Relaxed structures: Sc2S

One point defect at a time was put into Sc2S: Sc vacancy (site 1 of 2); Sc vacancy (site 2 of 2); N interstitial. The perfect cell has 24 atoms. Its lattice was held, and the atoms relaxed.

A neutral Sc vacancy (site 1 of 2) in Sc2S (P63mc), 24-atom cell, relaxed in r2SCAN:
{"group": "P3m1", "cell": {"a": 7.084, "c": 11.43}, "sites": [["S", "1b", "1/3", "2/3", 0.629], ["S", "1c", "2/3", "1/3", 0.1399], ["S", "3d", 0.1642, 0.3284, 0.1274], ["S", "3d", 0.3306, 0.1653, 0.6361], ["Sc", "1a", 0, 0, 0.5004], ["Sc", "1b", "1/3", "2/3", 0.2643], ["Sc", "1c", "2/3", "1/3", 0.7671], ["Sc", "3d", 0.1714, 0.3427, 0.7661], ["Sc", "3d", 0.326, 0.163, 0.2662], ["Sc", "3d", 0.5027, 0.0054, 0.5006], ["Sc", "3d", 0.5034, 0.0067, 0.0041]]}

A neutral Sc vacancy (site 1 of 2) in Sc2S (P63mc), 24-atom cell, relaxed in PBEsol:
{"group": "P3m1", "cell": {"a": 7.014, "c": 11.25}, "sites": [["S", "1b", "1/3", "2/3", 0.6299], ["S", "1c", "2/3", "1/3", 0.1394], ["S", "3d", 0.1626, 0.3252, 0.1272], ["S", "3d", 0.3308, 0.1654, 0.6363], ["Sc", "1a", 0, 0, 0.5021], ["Sc", "1b", "1/3", "2/3", 0.2627], ["Sc", "1c", "2/3", "1/3", 0.7652], ["Sc", "3d", 0.1708, 0.3416, 0.7657], ["Sc", "3d", 0.3269, 0.1634, 0.2654], ["Sc", "3d", 0.5022, 0.0044, 0.5018], ["Sc", "3d", 0.5026, 0.0053, 0.0047]]}

A neutral Sc vacancy (site 2 of 2) in Sc2S (P63mc), 24-atom cell, relaxed in r2SCAN:
{"group": "P3m1", "cell": {"a": 7.084, "c": 11.43}, "sites": [["S", "1a", 0, 0, 0.1254], ["S", "1c", "2/3", "1/3", 0.6399], ["S", "3d", 0.0019, 0.501, 0.1364], ["S", "3d", 0.1643, 0.3286, 0.6322], ["Sc", "1b", "1/3", "2/3", 0.496], ["Sc", "1b", "1/3", "2/3", 0.9997], ["Sc", "1c", "2/3", "1/3", 0.2689], ["Sc", "3d", 0.0177, 0.5089, 0.7624], ["Sc", "3d", 0.1649, 0.3297, 0.2667], ["Sc", "3d", 0.3343, 0.1672, 0.5013], ["Sc", "3d", 0.3464, 0.1732, 0.0036]]}

A neutral Sc vacancy (site 2 of 2) in Sc2S (P63mc), 24-atom cell, relaxed in PBEsol:
{"group": "P3m1", "cell": {"a": 7.014, "c": 11.25}, "sites": [["S", "1a", 0, 0, 0.1267], ["S", "1c", "2/3", "1/3", 0.6382], ["S", "3d", 0.0009, 0.5004, 0.1358], ["S", "3d", 0.1627, 0.3254, 0.6338], ["Sc", "1b", "1/3", "2/3", 0.0022], ["Sc", "1b", "1/3", "2/3", 0.499], ["Sc", "1c", "2/3", "1/3", 0.2672], ["Sc", "3d", 0.0145, 0.5073, 0.7614], ["Sc", "3d", 0.1649, 0.3298, 0.2654], ["Sc", "3d", 0.334, 0.167, 0.5021], ["Sc", "3d", 0.3435, 0.1718, 0.0029]]}

A neutral N interstitial in Sc2S (P63mc), 24-atom cell, relaxed in r2SCAN:
{"group": "P3m1", "cell": {"a": 7.084, "c": 11.43}, "sites": [["N", "1a", 0, 0, 0.3902], ["S", "1a", 0, 0, 0.1179], ["S", "1c", "2/3", "1/3", 0.6189], ["S", "3d", 0.0041, 0.502, 0.1393], ["S", "3d", 0.1668, 0.3336, 0.6363], ["Sc", "1a", 0, 0, 0.7686], ["Sc", "1b", "1/3", "2/3", 0.0003], ["Sc", "1b", "1/3", "2/3", 0.506], ["Sc", "1c", "2/3", "1/3", 0.2667], ["Sc", "3d", 0.1533, 0.3066, 0.2706], ["Sc", "3d", 0.3051, 0.1525, 0.4936], ["Sc", "3d", 0.3495, 0.1747, 0.9993], ["Sc", "3d", 0.5037, 0.0075, 0.7668]]}

A neutral N interstitial in Sc2S (P63mc), 24-atom cell, relaxed in PBEsol:
{"group": "P3m1", "cell": {"a": 7.014, "c": 11.25}, "sites": [["N", "1a", 0, 0, 0.3888], ["S", "1a", 0, 0, 0.1173], ["S", "1c", "2/3", "1/3", 0.6186], ["S", "3d", 0.0034, 0.5017, 0.1397], ["S", "3d", 0.167, 0.334, 0.6366], ["Sc", "1a", 0, 0, 0.7679], ["Sc", "1b", "1/3", "2/3", 0.0028], ["Sc", "1b", "1/3", "2/3", 0.5054], ["Sc", "1c", "2/3", "1/3", 0.2667], ["Sc", "3d", 0.1534, 0.3067, 0.2686], ["Sc", "3d", 0.3052, 0.1526, 0.4956], ["Sc", "3d", 0.349, 0.1745, 0.0007], ["Sc", "3d", 0.5043, 0.0087, 0.7651]]}
